Relaxed structures: InGaAlN3

One point defect at a time was put into InGaAlN3: N vacancy (next to 1 Ga and 3 In); N vacancy (next to 1 Al, 1 Ga and 2 In). The perfect cell has 36 atoms. Its lattice was held, and the atoms relaxed.

InGaAlN3 (Cm), relaxed in PBE:
{"group": "Cm", "cell": {"a": 12.207, "b": 3.289, "c": 7.841, "beta": 104.8}, "sites": [["Al", "2a", 0.1099, 0.5, 0.7128], ["Al", "2a", 0.4495, 0.5, 0.3939], ["Ga", "2a", 0.0536, 0.5, 0.1156], ["Ga", "2a", 0.2191, 0, 0.446], ["In", "2a", 0.2722, 0, 0.0636], ["In", "2a", 0.3929, 0.5, 0.7699], ["N", "2a", 0.028, 0, 0.6374], ["N", "2a", 0.0687, 0, 0.2661], ["N", "2a", 0.1617, 0.5, 0.9657], ["N", "2a", 0.2263, 0.5, 0.5888], ["N", "2a", 0.3583, 0, 0.3459], ["N", "2a", 0.4097, 0, 0.9444]]}

A neutral N vacancy (next to 1 Ga and 3 In) in InGaAlN3 (Cm), 36-atom cell, relaxed in PBE:
35
Lattice="-2.0341 0 7.5723 -6.1034 -4.9331 -0.0255 6.1034 -4.9331 0.0255" pbc="T T T"
In 3.399 -6.578 0.462
In -2.905 -4.926 0.457
In 3.198 -3.296 0.482
Ga 0.439 -8.207 0.858
Ga 0.439 -4.948 0.858
Ga 0.384 -1.644 0.959
N 0.274 -6.578 1.995
N -5.821 -4.915 1.998
N 0.283 -3.307 2.024
N -2.445 -8.216 2.604
N -2.445 -4.939 2.604
N -2.436 -1.644 2.645
Al -1.427 -6.578 2.976
Al 4.668 -4.921 3.022
Al -1.435 -3.301 2.997
Ga 1.753 -6.578 3.372
Ga -4.331 -4.93 3.382
Ga 1.773 -3.292 3.408
N -4.561 -3.29 4.431
N -4.548 -6.578 4.456
N 1.543 -4.932 4.456
N -0.967 -6.578 4.824
N -7.058 -4.921 4.812
N -0.955 -3.301 4.838
Al -0.118 -8.214 5.406
Al -0.118 -4.941 5.406
Al -0.13 -1.644 5.393
In -2.876 -6.578 5.825
In -2.896 -3.103 5.839
In 3.208 -5.119 5.865
N -3.006 -8.302 7.102
N -3.006 -4.853 7.102
N 0.059 -8.177 7.327
N 0.059 -4.978 7.327
N -0.06 -1.644 7.334

A neutral N vacancy (next to 1 Al, 1 Ga and 2 In) in InGaAlN3 (Cm), 36-atom cell, relaxed in PBE:
35
Lattice="-2.0341 0 7.5723 -6.1034 -4.9331 -0.0255 6.1034 -4.9331 0.0255" pbc="T T T"
In 3.086 -6.386 0.443
In 3.086 -3.48 0.443
In -2.883 -4.933 0.462
Ga 0.4 -8.234 0.884
Ga 0.4 -1.632 0.884
Ga 0.42 -4.933 1.042
N -5.796 -4.933 2.002
N 0.284 -6.621 2.068
N 0.284 -3.245 2.068
N -2.433 -8.227 2.59
N -2.423 -4.933 2.613
N -2.433 -1.639 2.59
Al -1.453 -6.606 2.964
Al 4.686 -4.933 3.005
Al -1.453 -3.26 2.964
Ga 1.811 -6.612 3.373
Ga -4.326 -4.933 3.371
Ga 1.811 -3.254 3.373
N 1.611 -4.933 4.407
N -4.516 -6.57 4.462
N -4.516 -3.296 4.462
N -0.958 -6.582 4.827
N -7.042 -4.933 4.809
N -0.958 -3.285 4.827
Al -0.096 -4.933 5.126
Al -0.09 -8.22 5.407
Al -0.09 -1.646 5.407
In -2.874 -6.582 5.871
In 3.239 -4.933 5.852
In -2.874 -3.285 5.871
N -3.063 -8.236 7.168
N -2.913 -4.933 7.203
N -3.063 -1.63 7.168
N 0.019 -8.172 7.333
N 0.019 -1.694 7.333
